Crystal record: KYF2I2 (R3m)

This crystal was built from NaYF2Cl2 (R3m; itself made from CaF2 by substitution) by replacing Cl by I, then replacing Na by K.

Structure relaxed by PBE+D3(BJ) in our DFT code. Also run on that structure: r2SCAN+rVV10+SOC (our DFT code). Relaxed separately: the machine-learned potential SevenNet-l3i5+D3(BJ).

Computing times, on virtual CPUs of a shared Intel Xeon (Granite Rapids) server
Method | k-points | One run
PBE+D3(BJ) (our DFT code) | 7×7×7 | 78 s on 1 CPU
r2SCAN+rVV10+SOC (our DFT code) | 7×7×7 | 5.7 min on 2 CPUs
SevenNet-l3i5+D3(BJ) | n/a | under 1 s on 1 CPU
One run is the wall time to compute the 6-atom cell from scratch, at fixed geometry with those k-points, plus any analysis of its bands, orbitals and charges, which differs between methods.

The formation energy's elemental references include the I2 molecule.

The crystal is trigonal (R3m). Its primitive cell in extended XYZ format, in Å:
6
Lattice="2.0969 3.6319 0 -2.0969 3.6319 0 0 -2.4213 10.6977" pbc="T T T"
F 0 4.843 1.416
F 0 0 3.041
K 0 2.421 4.673
I 0 4.843 6.848
I 0 0 9.772
Y 0 0 0.994

K has 3 F at 2.92 and 3 I at 3.25 Å; Y has 4 F at 2.05 to 2.46 and 3 I at 3.09 Å.

Property | PBE+D3(BJ) | r2SCAN+rVV10+SOC | SevenNet-l3i5+D3(BJ)
Band gap (eV) | 0.45 | 0.27 | n/a
Formation energy (eV/atom) | −2.535 | n/a | −2.594
Volume per atom (Å³) | 27.16 | n/a | 27.26
Bulk modulus (GPa) | 23 | n/a | 30
Harmonic-mean hole mass (m_e) | 0.79 | n/a | n/a
Shear modulus (GPa) | 7 | n/a | 12
Highest TO phonon at Γ (cm⁻¹) | 500 | n/a | 464

In PBE+D3(BJ) the gap is indirect; the valence edge is mainly I p; the conduction edge is mainly Y d. Local-orbital optB88-vdW in the program CP2K disagrees on the band gap, giving 0.00 eV.

At 0 K, PBE+D3(BJ) finds no imaginary vibration at the zone centre.